Relaxed structures: TaNb3AsP3

A uniaxial stress strained TaNb3AsP3 along [100]. Positive strain is tensile. Indices refer to the conventional cell of the ordered crystal (Pmm2). The atoms and the rest of the lattice relaxed, so that the only stress is the imposed one.

TaNb3AsP3 (Pmm2), -1.5% uniaxial strain along [100], relaxed in PBEsol (GPAW):
{"group": "Pmm2", "cell": {"a": 3.284, "b": 3.378, "c": 11.422}, "sites": [["As", "1d", 0.5, 0.5, 0.5834], ["Nb", "1a", 0, 0, 0.4936], ["Nb", "1c", 0.5, 0, 0.7562], ["Nb", "1d", 0.5, 0.5, 0.0025], ["P", "1a", 0, 0, 0.0831], ["P", "1b", 0, 0.5, 0.8359], ["P", "1c", 0.5, 0, 0.3287], ["Ta", "1b", 0, 0.5, 0.2473]]}

TaNb3AsP3 (Pmm2), -0.75% uniaxial strain along [100], relaxed in PBEsol (GPAW):
{"group": "Pmm2", "cell": {"a": 3.309, "b": 3.368, "c": 11.397}, "sites": [["As", "1d", 0.5, 0.5, 0.5831], ["Nb", "1a", 0, 0, 0.4935], ["Nb", "1c", 0.5, 0, 0.7565], ["Nb", "1d", 0.5, 0.5, 0.0024], ["P", "1a", 0, 0, 0.0828], ["P", "1b", 0, 0.5, 0.836], ["P", "1c", 0.5, 0, 0.3287], ["Ta", "1b", 0, 0.5, 0.2475]]}

TaNb3AsP3 (Pmm2), +0.75% uniaxial strain along [100], relaxed in PBEsol (GPAW):
{"group": "Pmm2", "cell": {"a": 3.35, "b": 3.359, "c": 11.35}, "sites": [["As", "1d", 0.5, 0.5, 0.4175], ["Nb", "1a", 0, 0, 0.5066], ["Nb", "1b", 0, 0.5, 0.2429], ["Nb", "1d", 0.5, 0.5, 0.9977], ["P", "1a", 0, 0, 0.9178], ["P", "1b", 0, 0.5, 0.6712], ["P", "1c", 0.5, 0, 0.1639], ["Ta", "1c", 0.5, 0, 0.752]]}

TaNb3AsP3 (Pmm2), +1.5% uniaxial strain along [100], relaxed in PBEsol (GPAW):
{"group": "Pmm2", "cell": {"a": 3.341, "b": 3.384, "c": 11.328}, "sites": [["As", "1d", 0.5, 0.5, 0.4178], ["Nb", "1a", 0, 0, 0.5067], ["Nb", "1b", 0, 0.5, 0.2426], ["Nb", "1d", 0.5, 0.5, 0.9977], ["P", "1a", 0, 0, 0.918], ["P", "1b", 0, 0.5, 0.6712], ["P", "1c", 0.5, 0, 0.1638], ["Ta", "1c", 0.5, 0, 0.7517]]}

TaNb3AsP3 (Pmm2), +1.5% uniaxial strain along [100], other dimensions held, relaxed in PBEsol (GPAW):
{"group": "Pmm2", "cell": {"a": 3.359, "b": 3.384, "c": 11.373}, "sites": [["As", "1d", 0.5, 0.5, 0.4177], ["Nb", "1a", 0, 0, 0.5067], ["Nb", "1b", 0, 0.5, 0.2427], ["Nb", "1d", 0.5, 0.5, 0.9977], ["P", "1a", 0, 0, 0.9178], ["P", "1b", 0, 0.5, 0.6712], ["P", "1c", 0.5, 0, 0.1638], ["Ta", "1c", 0.5, 0, 0.7518]]}
